Relaxed structures: Dy2Hf2O7

A uniaxial stress strained Dy2Hf2O7 along [110]. Positive strain is tensile. Indices refer to the conventional cell of the ordered crystal (Fd-3m). The atoms and the rest of the lattice relaxed, so that the only stress is the imposed one.

Dy2Hf2O7 (Fd-3m), spin-polarized, relaxed in PBEsol (VASP):
{"group": "Fd-3m", "origin": 2, "cell": {"a": 10.402}, "sites": [["Dy", "16c", 0, 0, 0], ["Hf", "16d", 0, 0, 0.5], ["O", "8a", 0.125, 0.125, 0.125], ["O", "48f", 0.0882, 0.375, 0.875]]}

Dy2Hf2O7 (Fd-3m), +0.5% uniaxial strain along [110], spin-polarized, relaxed in PBEsol (VASP):
{"group": "Imma", "cell": {"a": 7.344, "b": 7.392, "c": 10.392}, "sites": [["Dy", "4a", 0, 0, 0], ["Dy", "4d", 0.25, 0.25, 0.75], ["Hf", "4b", 0, 0, 0.5], ["Hf", "4c", 0.25, 0.25, 0.25], ["O", "4e", 0, 0.25, 0.1608], ["O", "4e", 0, 0.25, 0.588], ["O", "4e", 0, 0.25, 0.8753], ["O", "16j", 0.213, 0.0372, 0.3747]]}

Dy2Hf2O7 (Fd-3m), +1% uniaxial strain along [110], spin-polarized, relaxed in PBEsol (VASP):
{"group": "Imma", "cell": {"a": 7.324, "b": 7.429, "c": 10.378}, "sites": [["Dy", "4a", 0, 0, 0], ["Dy", "4d", 0.25, 0.25, 0.75], ["Hf", "4b", 0, 0, 0.5], ["Hf", "4c", 0.25, 0.25, 0.25], ["O", "4e", 0, 0.25, 0.1616], ["O", "4e", 0, 0.25, 0.5877], ["O", "4e", 0, 0.25, 0.8757], ["O", "16j", 0.2136, 0.0376, 0.3749]]}

Dy2Hf2O7 (Fd-3m), +1.5% uniaxial strain along [110], spin-polarized, relaxed in PBEsol (VASP):
{"group": "Imma", "cell": {"a": 7.319, "b": 7.466, "c": 10.368}, "sites": [["Dy", "4a", 0, 0, 0], ["Dy", "4d", 0.25, 0.25, 0.75], ["Hf", "4b", 0, 0, 0.5], ["Hf", "4c", 0.25, 0.25, 0.25], ["O", "4e", 0, 0.25, 0.161], ["O", "4e", 0, 0.25, 0.5874], ["O", "4e", 0, 0.25, 0.876], ["O", "16j", 0.2134, 0.0378, 0.3747]]}

Dy2Hf2O7 (Fd-3m), +1.5% uniaxial strain along [110], other dimensions held, spin-polarized, relaxed in PBEsol (VASP):
{"group": "Imma", "cell": {"a": 7.356, "b": 7.466, "c": 10.402}, "sites": [["Dy", "4a", 0, 0, 0], ["Dy", "4d", 0.25, 0.25, 0.75], ["Hf", "4b", 0, 0, 0.5], ["Hf", "4c", 0.25, 0.25, 0.25], ["O", "4e", 0, 0.25, 0.1611], ["O", "4e", 0, 0.25, 0.5874], ["O", "4e", 0, 0.25, 0.8756], ["O", "16j", 0.2127, 0.0381, 0.3747]]}
